Relaxed structures: MnZnO2

Films of MnZnO2 with (11-20) faces were cut to different thicknesses. Each has the bulk's composition, and bare surfaces. The in-plane lattice was held at the bulk's, and all atoms relaxed.

MnZnO2 (P-6m2), spin-polarized, not the ground state, relaxed in PBEsol (GPAW):
{"group": "P-6m2", "cell": {"a": 3.567, "c": 4.35}, "sites": [["Mn", "1f", "2/3", "1/3", 0.5], ["O", "1d", "1/3", "2/3", 0.5], ["O", "1e", "2/3", "1/3", 0], ["Zn", "1c", "1/3", "2/3", 0]]}

The (11-20) surface of MnZnO2 (P-6m2), 3.6 Å film, spin-polarized, not the ground state, relaxed in PBEsol (GPAW):
8
Lattice="6.179 0 0 0 4.3498 0 0 0 14.7763" pbc="T T F"
O 5.202 0 6.387
Mn 5.238 2.175 6.456
O 1.028 2.175 6.681
Zn 0.89 0 6.888
Zn 3.979 0 7.889
O 4.117 2.175 8.096
Mn 2.149 2.175 8.32
O 2.113 0 8.389

The (11-20) surface of MnZnO2 (P-6m2), 5.3 Å film, spin-polarized, not the ground state, relaxed in PBEsol (GPAW):
12
Lattice="6.179 0 0 0 4.3498 0 0 0 16.5526" pbc="T T F"
O 5.151 0 6.527
O 1.021 2.175 6.539
Mn 5.204 2.175 6.539
Zn 0.922 0 6.659
O 2.116 0 8.276
Zn 4.172 0 8.276
Mn 2.061 2.175 8.276
O 4.127 2.175 8.276
Zn 0.922 0 9.894
O 5.151 0 10.026
O 1.021 2.175 10.013
Mn 5.204 2.175 10.013

The (11-20) surface of MnZnO2 (P-6m2), 7.1 Å film, spin-polarized, not the ground state, relaxed in PBEsol (GPAW):
16
Lattice="6.179 0 0 0 4.3498 0 0 0 18.3288" pbc="T T F"
O 5.14 0 6.467
Mn 5.187 2.175 6.459
O 1.007 2.175 6.593
Zn 0.887 0 6.757
Zn 4.157 0 8.198
O 4.147 2.175 8.241
O 2.107 0 8.336
Mn 2.084 2.175 8.291
O 5.197 0 9.993
Mn 5.174 2.175 10.038
Zn 1.067 0 10.13
O 1.057 2.175 10.088
Zn 3.977 0 11.572
O 4.097 2.175 11.736
O 2.05 0 11.862
Mn 2.097 2.175 11.87
